Relaxed structures: MgSiP2

Shear strain was applied to MgSiP2 between [100] and [001]. The strain is the decrease of the right angle between them, in hundredths of a radian. Only the atoms relaxed in the strained cells.

MgSiP2 (I-42d), relaxed in AM05 (VASP):
{"group": "I-42d", "cell": {"a": 5.736, "c": 10.105}, "sites": [["Mg", "4a", 0, 0, 0], ["P", "8d", 0.2069, 0.75, 0.625], ["Si", "4b", 0, 0, 0.5]]}

MgSiP2 (I-42d), +0.75% shear strain between [100] and [001], relaxed in r2SCAN (our DFT code):
{"group": "C2", "cell": {"a": 11.651, "b": 5.722, "c": 5.722, "beta": 118.99}, "sites": [["Mg", "4c", 0.125, 0.1258, 0.3754], ["P", "2a", 0, 0.4172, 0], ["P", "2b", 0, 0.8317, 0.5], ["P", "4c", 0.2497, 0.8745, 0.2069], ["Si", "4c", 0.125, 0.6252, 0.8747]]}

MgSiP2 (I-42d), +0.75% shear strain between [100] and [001], relaxed in PBEsol (our DFT code):
{"group": "C2", "cell": {"a": 11.554, "b": 5.735, "c": 5.735, "beta": 119.33}, "sites": [["Mg", "4c", 0.125, 0.1259, 0.3755], ["P", "2a", 0, 0.4171, 0], ["P", "2b", 0, 0.8317, 0.5], ["P", "4c", 0.2496, 0.8745, 0.2069], ["Si", "4c", 0.125, 0.6252, 0.8747]]}

MgSiP2 (I-42d), +0.75% shear strain between [100] and [001], relaxed in AM05 (VASP):
{"group": "C2", "cell": {"a": 11.582, "b": 5.736, "c": 5.736, "beta": 119.26}, "sites": [["Mg", "4c", 0.125, 0.1259, 0.3754], ["P", "2a", 0, 0.4174, 0], ["P", "2b", 0, 0.8313, 0.5], ["P", "4c", 0.2496, 0.8745, 0.2066], ["Si", "4c", 0.125, 0.6252, 0.8747]]}

MgSiP2 (I-42d), +1.5% shear strain between [100] and [001], relaxed in r2SCAN (our DFT code):
{"group": "C2", "cell": {"a": 11.613, "b": 5.722, "c": 5.723, "beta": 118.66}, "sites": [["Mg", "4c", 0.125, 0.1267, 0.3757], ["P", "2a", 0, 0.4166, 0], ["P", "2b", 0, 0.8311, 0.5], ["P", "4c", 0.2493, 0.8741, 0.2066], ["Si", "4c", 0.125, 0.6254, 0.8744]]}

MgSiP2 (I-42d), +1.5% shear strain between [100] and [001], relaxed in PBEsol (our DFT code):
{"group": "C2", "cell": {"a": 11.517, "b": 5.735, "c": 5.735, "beta": 119.0}, "sites": [["Mg", "4c", 0.125, 0.1268, 0.3759], ["P", "2a", 0, 0.4164, 0], ["P", "2b", 0, 0.831, 0.5], ["P", "4c", 0.2492, 0.8741, 0.2066], ["Si", "4c", 0.125, 0.6254, 0.8743]]}

MgSiP2 (I-42d), +1.5% shear strain between [100] and [001], relaxed in AM05 (VASP):
{"group": "C2", "cell": {"a": 11.544, "b": 5.736, "c": 5.736, "beta": 118.93}, "sites": [["Mg", "4c", 0.125, 0.1268, 0.3759], ["P", "2a", 0, 0.4168, 0], ["P", "2b", 0, 0.8307, 0.5], ["P", "4c", 0.2492, 0.8741, 0.2062], ["Si", "4c", 0.125, 0.6254, 0.8743]]}

MgSiP2 (I-42d), +2.25% shear strain between [100] and [001], relaxed in r2SCAN (our DFT code):
{"group": "C2", "cell": {"a": 11.576, "b": 5.722, "c": 5.723, "beta": 118.33}, "sites": [["Mg", "4c", 0.125, 0.1275, 0.3761], ["P", "2a", 0, 0.416, 0], ["P", "2b", 0, 0.8306, 0.5], ["P", "4c", 0.249, 0.8736, 0.2063], ["Si", "4c", 0.125, 0.6257, 0.8741]]}

MgSiP2 (I-42d), +2.25% shear strain between [100] and [001], relaxed in PBEsol (our DFT code):
{"group": "C2", "cell": {"a": 11.48, "b": 5.735, "c": 5.736, "beta": 118.68}, "sites": [["Mg", "4c", 0.125, 0.1277, 0.3764], ["P", "2a", 0, 0.4158, 0], ["P", "2b", 0, 0.8304, 0.5], ["P", "4c", 0.2488, 0.8736, 0.2062], ["Si", "4c", 0.125, 0.6256, 0.874]]}

MgSiP2 (I-42d), +2.25% shear strain between [100] and [001], relaxed in AM05 (VASP):
{"group": "C2", "cell": {"a": 11.507, "b": 5.736, "c": 5.736, "beta": 118.6}, "sites": [["Mg", "4c", 0.125, 0.1277, 0.3763], ["P", "2a", 0, 0.4162, 0], ["P", "2b", 0, 0.8301, 0.5], ["P", "4c", 0.2489, 0.8736, 0.2058], ["Si", "4c", 0.125, 0.6256, 0.874]]}
